Relaxed structures: MnCo2Ge

The amount of Ir in MnCo2Ge was varied, by putting it in place of one Mn atom in cells of 32 and 16 atoms. In each cell the atoms and the lattice relaxed.

Ir substituting for Mn in MnCo2Ge (Fm-3m), 12.5% Ir, spin-polarized, relaxed in PBEsol (our DFT code):
{"group": "Fm-3m", "cell": {"a": 11.352}, "sites": [["Co", "32f", 0.1247, 0.1247, 0.3753], ["Co", "32f", 0.1268, 0.1268, 0.1268], ["Ge", "8c", 0.25, 0.25, 0.25], ["Ge", "24e", 0, 0, 0.2508], ["Ir", "4a", 0, 0, 0], ["Mn", "4b", 0, 0, 0.5], ["Mn", "24d", 0, 0.25, 0.25]]}

Ir substituting for Mn in MnCo2Ge (Fm-3m), 12.5% Ir, spin-polarized, relaxed in r2SCAN (VASP):
{"group": "Fm-3m", "cell": {"a": 11.452}, "sites": [["Co", "32f", 0.1245, 0.1245, 0.1245], ["Co", "32f", 0.1252, 0.1252, 0.3748], ["Ge", "8c", 0.25, 0.25, 0.25], ["Ge", "24e", 0, 0, 0.2557], ["Ir", "4a", 0, 0, 0], ["Mn", "4b", 0, 0, 0.5], ["Mn", "24d", 0, 0.25, 0.25]]}

Ir substituting for Mn in MnCo2Ge (Fm-3m), 25% Ir, spin-polarized, relaxed in PBEsol (our DFT code):
{"group": "Pm-3m", "cell": {"a": 5.702}, "sites": [["Co", "8g", 0.2526, 0.2526, 0.2526], ["Ge", "1b", 0.5, 0.5, 0.5], ["Ge", "3d", 0, 0, 0.5], ["Ir", "1a", 0, 0, 0], ["Mn", "3c", 0, 0.5, 0.5]]}

Ir substituting for Mn in MnCo2Ge (Fm-3m), 25% Ir, spin-polarized, relaxed in WC (GPAW):
{"group": "Pm-3m", "cell": {"a": 5.724}, "sites": [["Co", "8g", 0.2526, 0.2526, 0.2526], ["Ge", "1b", 0.5, 0.5, 0.5], ["Ge", "3d", 0, 0, 0.5], ["Ir", "1a", 0, 0, 0], ["Mn", "3c", 0, 0.5, 0.5]]}

Ir substituting for Mn in MnCo2Ge (Fm-3m), 25% Ir, spin-polarized, relaxed in r2SCAN (VASP):
{"group": "Pm-3m", "cell": {"a": 5.749}, "sites": [["Co", "8g", 0.2505, 0.2505, 0.2505], ["Ge", "1b", 0.5, 0.5, 0.5], ["Ge", "3d", 0, 0, 0.5], ["Ir", "1a", 0, 0, 0], ["Mn", "3c", 0, 0.5, 0.5]]}

Ir substituting for Mn in MnCo2Ge (Fm-3m), 25% Ir, spin-polarized, relaxed in HSE06 (our DFT code):
{"group": "Pm-3m", "cell": {"a": 5.789}, "sites": [["Co", "8g", 0.2478, 0.2478, 0.2478], ["Ge", "1b", 0.5, 0.5, 0.5], ["Ge", "3d", 0, 0, 0.5], ["Ir", "1a", 0, 0, 0], ["Mn", "3c", 0, 0.5, 0.5]]}
